Relaxed structures: Al2CO

In Al2CO, one O atom in 8 (site 2 of 2) was replaced by Cl, As or Se. All runs used one cell of 32 atoms, in which the atoms and the lattice relaxed.

Cl substituting for O (site 2 of 2) in Al2CO (Ima2), 1 in 8, relaxed in PBE (VASP):
32
Lattice="3.3612 -1.8631 5.1909 3.1799 5.6597 -0.1027 -6.4564 3.7276 5.5185" pbc="T T T"
Al 1.691 2.85 0.081
C 0.053 -0.011 2.03
C 1.623 2.831 1.995
O -1.668 2.841 2.135
C -0.005 5.628 2.195
Al 3.195 1.864 2.507
Al 1.661 4.689 2.532
Al 0.138 1.809 2.696
C -0.057 1.943 4.624
O 3.238 1.937 4.647
Cl 1.69 -0.917 4.663
O 1.604 4.731 4.685
O -3.206 1.871 4.815
O -1.624 4.705 4.77
C -3.253 7.457 4.753
O -4.777 4.63 4.865
Al 0.01 3.709 5.428
Al -1.656 6.585 5.384
Al -1.489 0.956 5.476
Al 1.552 1.362 5.486
Al -3.183 3.744 5.517
Al 2.916 3.671 5.523
Al -2.98 9.175 5.569
C 0.083 3.759 7.344
O -1.562 6.565 7.318
C -1.508 0.929 7.396
C -3.098 3.745 7.441
Al -4.744 2.82 7.798
Al -1.475 2.783 7.933
Al 1.7 2.917 7.94
Al 3.246 5.642 7.851
Al 0.189 5.573 7.996

As substituting for O (site 2 of 2) in Al2CO (Ima2), 1 in 8, spin-polarized, relaxed in PBE (VASP):
32
Lattice="3.2827 -1.9242 5.1403 3.1125 5.653 -0.177 -6.5849 3.8018 5.6283" pbc="T T T"
Al 1.636 2.89 0.063
C -0.003 -0.006 2.047
C 1.536 2.831 1.974
O -1.766 2.914 2.191
C -0.155 5.626 2.199
Al 3.082 1.821 2.477
Al 1.527 4.691 2.531
Al 0.034 1.843 2.708
Al -1.776 4.784 2.773
As 1.639 -0.968 4.617
O 3.11 1.908 4.601
C -0.162 1.992 4.645
O 1.411 4.726 4.685
O -1.748 4.727 4.781
C -3.39 7.466 4.815
O -3.304 1.9 4.868
O -4.85 4.649 4.906
Al 1.452 1.212 5.396
Al -0.117 3.744 5.417
Al 2.892 3.686 5.41
Al -1.805 6.582 5.387
Al -1.577 0.976 5.501
Al -3.287 3.793 5.537
Al -3.184 9.25 5.562
C -0.095 3.758 7.341
O -1.712 6.575 7.276
C -1.653 0.933 7.431
C -3.258 3.808 7.44
Al 3.031 5.591 7.775
Al -4.881 2.842 7.905
Al -1.675 2.812 8.001
Al -0.064 5.598 8.004

Se substituting for O (site 2 of 2) in Al2CO (Ima2), 1 in 8, relaxed in PBE (VASP):
32
Lattice="3.3686 -1.9222 5.2395 3.1468 5.6607 -0.1421 -6.4724 3.7368 5.5322" pbc="T T T"
Al 1.696 2.82 0.08
C 0.054 -0.025 2.043
C 1.602 2.82 1.993
O -1.713 2.889 2.135
C -0.063 5.621 2.189
Al 3.184 1.852 2.475
Al 1.624 4.689 2.519
Al 0.12 1.793 2.716
Al -1.698 4.772 2.744
Se 1.728 -0.98 4.672
C -0.076 1.948 4.655
O 3.162 1.93 4.72
O 1.549 4.695 4.731
C -3.271 7.429 4.743
O -3.225 1.868 4.846
O -1.643 4.693 4.767
O -4.759 4.618 4.873
Al -0.009 3.703 5.442
Al -1.686 6.559 5.371
Al -1.483 0.931 5.519
Al 1.534 1.24 5.472
Al -3.185 3.742 5.519
Al 2.976 3.668 5.518
Al -3.06 9.187 5.549
O -1.592 6.538 7.281
C -1.516 0.893 7.444
C -3.103 3.74 7.431
C 0.071 3.715 7.362
Al -4.761 2.817 7.862
Al 3.203 5.588 7.856
Al -1.497 2.756 7.962
Al 0.159 5.528 8.026
